Relaxed structures: YCd3

Superlattices of YCd3 and LaCd3 were built with (001) interfaces. Each has n planes of Y and then n of La, and n was varied. Each stands free: its atoms and lattice relaxed, so the two kinds of layer share one in-plane lattice. The two pure crystals are given unstrained, in the same structure.

YCd3 (Fm-3m), relaxed in PBEsol:
{"group": "Fm-3m", "cell": {"a": 7.047}, "sites": [["Cd", "4b", 0, 0, 0.5], ["Cd", "8c", 0.25, 0.25, 0.25], ["Y", "4a", 0, 0, 0]]}

YCd3 (Fm-3m), relaxed in HSE06:
{"group": "Fm-3m", "cell": {"a": 7.168}, "sites": [["Cd", "4b", 0, 0, 0.5], ["Cd", "8c", 0.25, 0.25, 0.25], ["Y", "4a", 0, 0, 0]]}

YCd3 (Fm-3m), relaxed in HISS:
{"group": "Fm-3m", "cell": {"a": 7.155}, "sites": [["Cd", "4b", 0, 0, 0.5], ["Cd", "8c", 0.25, 0.25, 0.25], ["Y", "4a", 0, 0, 0]]}

LaYCd6 (P4/mmm), 1 + 1 superlattice, relaxed in HSE06:
{"group": "P4/mmm", "cell": {"a": 5.122, "c": 7.373}, "sites": [["Cd", "1b", 0, 0, 0.5], ["Cd", "1c", 0.5, 0.5, 0], ["Cd", "4i", 0, 0.5, 0.2607], ["La", "1a", 0, 0, 0], ["Y", "1d", 0.5, 0.5, 0.5]]}

LaYCd6 (P4/mmm), 1 + 1 superlattice, relaxed in HISS:
{"group": "P4/mmm", "cell": {"a": 5.114, "c": 7.361}, "sites": [["Cd", "1b", 0, 0, 0.5], ["Cd", "1c", 0.5, 0.5, 0], ["Cd", "4i", 0, 0.5, 0.2609], ["La", "1a", 0, 0, 0], ["Y", "1d", 0.5, 0.5, 0.5]]}

LaYCd6 (P4/nmm), 2 + 2 superlattice, relaxed in HSE06:
{"group": "P4/nmm", "origin": 2, "cell": {"a": 5.14, "c": 14.627}, "sites": [["Cd", "2a", 0.25, 0.75, 0], ["Cd", "2b", 0.25, 0.75, 0.5], ["Cd", "2c", 0.25, 0.25, 0.1192], ["Cd", "2c", 0.25, 0.25, 0.6315], ["Cd", "4f", 0.25, 0.75, 0.2411], ["La", "2c", 0.25, 0.25, 0.3726], ["Y", "2c", 0.25, 0.25, 0.877]]}

LaYCd6 (P4/nmm), 2 + 2 superlattice, relaxed in HISS:
{"group": "P4/nmm", "origin": 2, "cell": {"a": 5.131, "c": 14.61}, "sites": [["Cd", "2a", 0.25, 0.75, 0], ["Cd", "2b", 0.25, 0.75, 0.5], ["Cd", "2c", 0.25, 0.25, 0.1192], ["Cd", "2c", 0.25, 0.25, 0.6315], ["Cd", "4f", 0.25, 0.75, 0.241], ["La", "2c", 0.25, 0.25, 0.3725], ["Y", "2c", 0.25, 0.25, 0.877]]}

LaYCd6 (P4/mmm), 3 + 3 superlattice, relaxed in PBEsol:
{"group": "P4/mmm", "cell": {"a": 5.055, "c": 21.544}, "sites": [["Cd", "1b", 0, 0, 0.5], ["Cd", "1c", 0.5, 0.5, 0], ["Cd", "2g", 0, 0, 0.1603], ["Cd", "2h", 0.5, 0.5, 0.3268], ["Cd", "4i", 0, 0.5, 0.0807], ["Cd", "4i", 0, 0.5, 0.2412], ["Cd", "4i", 0, 0.5, 0.4141], ["La", "1d", 0.5, 0.5, 0.5], ["La", "2g", 0, 0, 0.3288], ["Y", "1a", 0, 0, 0], ["Y", "2h", 0.5, 0.5, 0.1623]]}

LaYCd6 (P4/mmm), 3 + 3 superlattice, relaxed in HSE06:
{"group": "P4/mmm", "cell": {"a": 5.139, "c": 21.945}, "sites": [["Cd", "1b", 0, 0, 0.5], ["Cd", "1c", 0.5, 0.5, 0], ["Cd", "2g", 0, 0, 0.1605], ["Cd", "2h", 0.5, 0.5, 0.3268], ["Cd", "4i", 0, 0.5, 0.0808], ["Cd", "4i", 0, 0.5, 0.2414], ["Cd", "4i", 0, 0.5, 0.4142], ["La", "1d", 0.5, 0.5, 0.5], ["La", "2g", 0, 0, 0.3289], ["Y", "1a", 0, 0, 0], ["Y", "2h", 0.5, 0.5, 0.1624]]}

LaYCd6 (P4/mmm), 3 + 3 superlattice, relaxed in HISS:
{"group": "P4/mmm", "cell": {"a": 5.131, "c": 21.912}, "sites": [["Cd", "1b", 0, 0, 0.5], ["Cd", "1c", 0.5, 0.5, 0], ["Cd", "2g", 0, 0, 0.1605], ["Cd", "2h", 0.5, 0.5, 0.3267], ["Cd", "4i", 0, 0.5, 0.0808], ["Cd", "4i", 0, 0.5, 0.2413], ["Cd", "4i", 0, 0.5, 0.4142], ["La", "1d", 0.5, 0.5, 0.5], ["La", "2g", 0, 0, 0.3288], ["Y", "1a", 0, 0, 0], ["Y", "2h", 0.5, 0.5, 0.1624]]}

LaCd3 (Fm-3m), relaxed in PBEsol:
{"group": "Fm-3m", "cell": {"a": 7.273}, "sites": [["Cd", "4b", 0, 0, 0.5], ["Cd", "8c", 0.25, 0.25, 0.25], ["La", "4a", 0, 0, 0]]}

LaCd3 (Fm-3m), relaxed in HSE06:
{"group": "Fm-3m", "cell": {"a": 7.398}, "sites": [["Cd", "4b", 0, 0, 0.5], ["Cd", "8c", 0.25, 0.25, 0.25], ["La", "4a", 0, 0, 0]]}

LaCd3 (Fm-3m), relaxed in HISS:
{"group": "Fm-3m", "cell": {"a": 7.388}, "sites": [["Cd", "4b", 0, 0, 0.5], ["Cd", "8c", 0.25, 0.25, 0.25], ["La", "4a", 0, 0, 0]]}
